Computed properties of K2TlInBr4 (P2/m)

The starting structure is a calculated one from the Alexandria database (agm004775888).

Structure relaxed by r2SCAN in our DFT code. Also run on that structure: G0W0@r2SCAN (VASP) and the hybrid HISS+SOC (our DFT code). Relaxed separately: PBEsol (our DFT code).

Computing times, on virtual CPUs of a shared Intel Xeon server
Method | k-points | One run
r2SCAN (our DFT code) | 4×6×4 | 2.3 min on 1 CPU
PBEsol (our DFT code) | 4×6×4 | 84 s on 1 CPU
r2SCAN+SOC (our DFT code) | 4×6×4 | 84 s on 2 CPUs
mTASK (VASP) | 4×6×4 | not given
HISS+SOC (our DFT code) | 2×3×2 | 4.3 min on 2 CPUs
HSE06 (VASP) | 2×3×2 | not given
G0W0@r2SCAN (VASP) | 2×4×2 | not given
evGW@r2SCAN (VASP) | 2×2×2 | not given
G0W0+BSE (VASP) | 3×5×3 | not given
One run is the wall time to compute the 8-atom cell from scratch, at fixed geometry with those k-points, plus any analysis of its bands, orbitals and charges, which differs between methods. The time of a method with +BSE in its name includes its semilocal bands and screening, but not the run whose gap it borrows.

The G0W0@r2SCAN gap is rough, as its basis and k-mesh aren't fully converged. The formation energy's elemental references include the Br2 molecule. HISS is a doubly range-separated hybrid on PBE, with exact exchange only at middle range.

Band gap (eV): r2SCAN gives 3.16, G0W0@r2SCAN gives 4.64, PBEsol gives 2.59, HISS+SOC gives 3.70
Formation energy (eV/atom): r2SCAN gives −1.500, PBEsol gives −1.313
Volume per atom (Å³): r2SCAN gives 36.67, PBEsol gives 35.19
Mean static permittivity: PBEsol gives 12.0
Bulk modulus (GPa): PBEsol gives 18
Harmonic-mean electron mass (m_e): r2SCAN gives 0.440, PBEsol gives 0.407

In r2SCAN the gap is direct; the valence edge is mainly Br p and In s. evGW@r2SCAN tends to overestimate gaps. The self-consistent evGW@r2SCAN in the program VASP gives a band gap of 5.07 eV. Excitons were added by the Bethe-Salpeter equation (G0W0+BSE, in VASP), on r2SCAN bands moved rigidly to the gap of G0W0@r2SCAN. The equation's k-mesh and limited bands can put its refractive index 5% off, or 10% near the absorption edge. Too narrow a borrowed gap puts the excitons too low by as much, and an index too high. In G0W0+BSE, the mean refractive index at 589 nm is 2.00.

At 0 K, r2SCAN finds no imaginary vibration at the zone centre.

data_K2TlInBr4
_symmetry_space_group_name_H-M 'P2/m'
_symmetry_Int_Tables_number 10
_cell_length_a 8.107
_cell_length_b 4.682
_cell_length_c 8.187
_cell_angle_alpha 90
_cell_angle_beta 109.28
_cell_angle_gamma 90
loop_
_atom_site_label
_atom_site_fract_x
_atom_site_fract_y
_atom_site_fract_z
K1 0 0 0
K2 0.5 0.5 0
Br1 0.7471 0 0.244
Br2 0.249 0.5 0.2444
In1 0.5 0 0.5
Tl1 0 0.5 0.5

K has 6 Br at 3.29 to 3.30 Å; Tl has 6 Br at 3.35 Å; In has 6 Br at 3.34 Å.